Relaxed structures: In4GaP5

The amount of Se in In4GaP5 was varied, by putting it in place of one P atom (next to 4 In) in cells of 20 and 10 atoms. In each cell the atoms and the lattice relaxed.

Se substituting for P (next to 4 In) in In4GaP5 (Imm2), 10% Se, relaxed in r2SCAN (VASP):
20
Lattice="-4.1398 -0.0017 -5.8433 -4.1457 0.0024 5.8474 -2.0707 10.4166 -2.918" pbc="T T T"
Ga -6.204 10.402 -8.752
In -4.137 8.428 -5.836
Se -6.215 4.16 -4.313
P -6.217 8.524 -4.344
In -6.212 1.838 -2.867
In -6.216 6.466 -2.845
P -4.145 10.377 -1.651
P -8.283 10.409 -1.634
P -4.126 1.937 -1.407
P -8.302 6.272 -1.4
P -4.125 6.265 -1.413
In -8.175 4.103 -0.069
In -4.256 4.107 -0.078
Ga -4.152 0.011 0.006
In -4.149 8.409 0.001
P -6.211 4.163 1.541
P -6.211 8.482 1.518
In -6.215 1.98 2.901
In -6.214 6.334 2.916
P -4.158 1.926 4.443

Se substituting for P (next to 4 In) in In4GaP5 (Imm2), 10% Se, relaxed in PBEsol (VASP):
20
Lattice="-4.1191 -0.0015 -5.8219 -4.1266 0.0023 5.8272 -2.0605 10.3704 -2.9076" pbc="T T T"
Se -6.184 4.145 -4.295
P -6.187 8.484 -4.33
In -6.183 1.834 -2.857
Ga -10.297 10.358 -2.894
In -6.186 6.436 -2.831
P -4.124 10.331 -1.647
P -8.241 10.36 -1.628
P -4.104 1.929 -1.403
P -8.264 6.244 -1.393
P -4.103 6.237 -1.406
In -8.136 4.084 -0.065
In -4.236 4.088 -0.074
Ga -4.131 0.011 0.004
In -8.243 8.391 0.011
In -4.132 8.372 0
P -6.182 4.145 1.541
P -6.182 8.445 1.512
In -6.184 1.97 2.89
In -6.185 6.308 2.904
P -4.14 1.918 4.428

Se substituting for P (next to 4 In) in In4GaP5 (Imm2), 20% Se, relaxed in r2SCAN (VASP):
10
Lattice="-4.1863 0 0 0 -0.0101 -5.8528 2.0932 -10.5621 -2.9443" pbc="T T T"
Se 0 -6.352 -7.223
In 0 -8.736 -5.829
In 0 -3.99 -5.794
Ga 0 -0.024 -5.829
P -2.093 -0.053 -4.605
P -2.093 -8.645 -4.353
P -2.093 -4.177 -4.335
In -2.093 -6.41 -3.098
In -2.093 -2.009 -2.924
P 0 -1.911 -1.441

Se substituting for P (next to 4 In) in In4GaP5 (Imm2), 20% Se, relaxed in PBEsol (VASP):
10
Lattice="-4.16 0 0 0 -0.0089 -5.8419 2.08 -10.5037 -2.9367" pbc="T T T"
Se 0 -6.314 -7.214
In 0 -8.678 -5.818
In 0 -3.971 -5.784
Ga 0 -0.023 -5.821
P -2.08 -0.054 -4.59
P -2.08 -8.596 -4.341
P -2.08 -4.153 -4.327
In -2.08 -6.374 -3.093
In -2.08 -2.002 -2.915
P 0 -1.902 -1.435
